Relaxed structures: BaGa

One point defect at a time was put into BaGa: Ga vacancy; Ga-on-Ba antisite; Ga interstitial. The perfect cell has 24 atoms. Its lattice was held, and the atoms relaxed.

A neutral Ga vacancy in BaGa (P63/mmc), 24-atom cell, relaxed in r2SCAN:
23
Lattice="0 9.8934 0 -8.568 4.9467 0 0 0 10.238" pbc="T T T"
Ba -0.003 2.958 1.095
Ba -5.967 3.497 1.126
Ba -2.608 8.443 1.126
Ga -2.864 5.237 2.343
Ga -5.71 10.183 2.343
Ga -0.003 0.159 3.703
Ba -2.97 1.863 3.746
Ba -5.604 6.81 3.746
Ba -0.003 6.594 3.785
Ga -2.902 5.139 5.005
Ga -5.673 10.086 5.005
Ba -0.003 3.284 6.132
Ga -0.003 0.013 6.195
Ba -5.726 3.321 6.268
Ba -2.849 8.268 6.268
Ga -2.804 4.715 7.499
Ga -5.771 9.662 7.499
Ba -5.592 6.497 8.667
Ga -0.003 9.691 8.678
Ba -2.983 11.444 8.667
Ba -0.003 6.306 8.772
Ga -2.836 4.652 10.121
Ga -5.738 9.598 10.121

A neutral Ga vacancy in BaGa (P63/mmc), 24-atom cell, relaxed in PBEsol:
23
Lattice="0 9.7059 0 -8.4056 4.853 0 0 0 10.0718" pbc="T T T"
Ba -0.003 2.946 1.099
Ba -2.56 8.229 1.09
Ba -5.852 13.082 1.09
Ga -2.793 4.894 2.323
Ga -5.619 9.747 2.323
Ga -0.003 0.031 3.616
Ba -2.897 1.689 3.701
Ba -0.003 6.395 3.699
Ba -5.515 6.542 3.701
Ga -2.803 4.889 4.887
Ga -5.609 9.742 4.887
Ba -0.003 3.235 6.109
Ba -2.806 8.085 6.136
Ga -0.003 9.704 6.132
Ba -5.606 12.938 6.136
Ga -2.809 4.814 7.365
Ga -5.604 9.667 7.365
Ba -0.003 6.334 8.567
Ba -5.523 6.493 8.552
Ga -0.003 9.668 8.648
Ba -2.889 11.346 8.552
Ga -2.815 4.797 9.928
Ga -5.598 9.65 9.928

A neutral Ga-on-Ba antisite in BaGa (P63/mmc), 24-atom cell, relaxed in r2SCAN:
24
Lattice="0 9.8934 0 -8.568 4.9467 0 0 0 10.238" pbc="T T T"
Ga -8.122 7.984 0.272
Ga -1.717 4.286 0.371
Ga -8.372 5.394 0.449
Ga -6.004 9.495 0.449
Ba -5.261 3.699 1.159
Ba -2.981 7.648 1.159
Ga -0.21 9.166 2.741
Ga -5.19 10.434 2.741
Ba -6.415 6.998 3.135
Ba -2.163 2.137 3.151
Ba -0.079 5.747 3.151
Ga -3.56 5.35 3.898
Ga -8.509 5.398 5.236
Ga -6.076 9.611 5.236
Ba -2.812 8.448 5.59
Ba -5.869 13.046 5.59
Ga -3.103 5.086 6.246
Ba -0.349 3.496 6.937
Ga -0.308 9.774 7.633
Ga -5.766 10.215 7.633
Ba -5.929 6.717 8.107
Ga -3.108 5.089 8.718
Ba -2.908 11.26 9.129
Ba -8.353 11.724 9.129

A neutral Ga-on-Ba antisite in BaGa (P63/mmc), 24-atom cell, relaxed in PBEsol:
24
Lattice="0 9.7059 0 -8.4056 4.853 0 0 0 10.0718" pbc="T T T"
Ga -8.024 7.865 0.133
Ga -8.24 5.264 0.321
Ga -5.88 9.352 0.321
Ga -1.778 4.259 0.532
Ba -5.244 3.605 1.121
Ba -2.945 7.587 1.121
Ga -0.201 8.997 2.716
Ga -5.093 10.229 2.716
Ba -6.396 6.925 3.005
Ba -2.174 2.093 3.167
Ba -0.1 5.684 3.167
Ga -3.569 5.292 3.72
Ga -8.278 5.226 5.182
Ga -5.866 9.404 5.182
Ba -2.712 8.262 5.573
Ba -5.712 12.771 5.573
Ga -2.962 4.942 6.053
Ba -0.26 3.382 6.762
Ga -0.244 9.617 7.673
Ga -5.652 9.956 7.673
Ba -5.748 6.551 7.935
Ga -2.982 4.954 8.523
Ba -2.866 11.145 8.972
Ba -8.286 11.463 8.972

A neutral Ga interstitial in BaGa (P63/mmc), 24-atom cell, relaxed in r2SCAN:
{"group": "Amm2", "cell": {"a": 10.238, "b": 17.136, "c": 9.893}, "sites": [["Ba", "2a", 0, 0, 0.6623], ["Ba", "2b", 0.5, 0, 0.6833], ["Ba", "4c", 0.1916, 0, 0.3297], ["Ba", "4d", 0, 0.1663, 0.1634], ["Ba", "4e", 0.5, 0.1768, 0.1528], ["Ba", "8f", 0.2449, 0.1667, 0.8297], ["Ga", "2b", 0.5, 0, 0.3297], ["Ga", "4c", 0.1244, 0, 0.9802], ["Ga", "4c", 0.3674, 0, 0.0365], ["Ga", "8f", 0.1244, 0.1747, 0.5045], ["Ga", "8f", 0.3674, 0.1466, 0.4763]]}

A neutral Ga interstitial in BaGa (P63/mmc), 24-atom cell, relaxed in PBEsol:
{"group": "Amm2", "cell": {"a": 10.072, "b": 16.811, "c": 9.706}, "sites": [["Ba", "2a", 0, 0, 0.3393], ["Ba", "2b", 0.5, 0, 0.3113], ["Ba", "4c", 0.1887, 0, 0.6703], ["Ba", "4d", 0, 0.1655, 0.8357], ["Ba", "4e", 0.5, 0.1796, 0.8499], ["Ba", "8f", 0.2463, 0.1667, 0.1703], ["Ga", "2b", 0.5, 0, 0.6704], ["Ga", "4c", 0.125, 0, 0.0208], ["Ga", "4c", 0.3693, 0, 0.9592], ["Ga", "8f", 0.125, 0.1753, 0.4949], ["Ga", "8f", 0.3693, 0.1445, 0.526]]}
